Crystal record: TiCuAl2 (R3m)

The starting structure is that of Al (Fm-3m), with 1/4 of the Al replaced by Cu and 1/4 of the Al replaced by Ti in one ordered arrangement.

Structure relaxed by PBEsol in the program VASP. Relaxed separately: the machine-learned potential PET-OMat-S.

Computing times, on virtual CPUs of a shared server
Method | k-points | One run
PBEsol (VASP) | 15×15×15 | 2.8 min on 1 CPU
SCAN (VASP) | 15×15×15 | 7.8 min on 2 CPUs
PET-OMat-S | n/a | under 1 s on 1 CPU
One run is the wall time to compute the 4-atom cell from scratch, at fixed geometry with those k-points, plus any analysis of its bands, orbitals and charges, which differs between methods.

The plasma energy is the unscreened one, from the bands' slopes on the Fermi surface, which was sampled on a fine grid of its own, and not on the k-mesh. It is not the plasmon's energy, which is shifted by transitions between bands. Among metals that have been measured, Drude fits to optical data mostly come within 10% of such values for simple and noble metals. They are up to about 40% lower for transition metals and their compounds, and lower still for strongly correlated ones. The mean over directions is a root mean square, and can be far from the value in any one direction: here the values in the basal plane and along c differ by a factor of up to 1.9. The product ρλ of resistivity and mean free path follows from the Fermi surface alone, which was sampled on a fine grid of its own, and not on the k-mesh. It assumes one mean free path λ for all electrons, and gives neither ρ nor λ by itself. The smaller it is, the less resistivity a thin film's or wire's surfaces add. As a guide to real films it is rough: among metals that have been measured, fits to resistivity against thickness match it for some, and are larger for most, at times tenfold. The mean over directions is a harmonic one, and can be far from the value in any one direction: here the values in the basal plane and along c differ by a factor of up to 2.5.

Property | Method and value
Formation energy (eV/atom) | PBEsol gives −0.079, PET-OMat-S gives −0.088
Volume per atom (Å³) | PBEsol gives 14.86, PET-OMat-S gives 15.31
Drude plasma energy (mean over directions), in eV | PBEsol gives 4.04
Resistivity times mean free path, ρλ (mean over directions), in 10⁻¹⁶ Ω m² | PBEsol gives 15.54

It has no band gap in PBEsol.

At 0 K, PET-OMat-S finds no imaginary vibration in a supercell of 64 atoms.

data_TiCuAl2
_symmetry_space_group_name_H-M 'R3m'
_symmetry_Int_Tables_number 160
_cell_length_a 2.781
_cell_length_b 2.781
_cell_length_c 26.608
_cell_angle_alpha 90
_cell_angle_beta 90
_cell_angle_gamma 120
loop_
_atom_site_label
_atom_site_fract_x
_atom_site_fract_y
_atom_site_fract_z
Al1 0 0 0.7499
Al2 0 0 0.5055
Ti1 0 0 0.997
Cu1 0 0 0.2476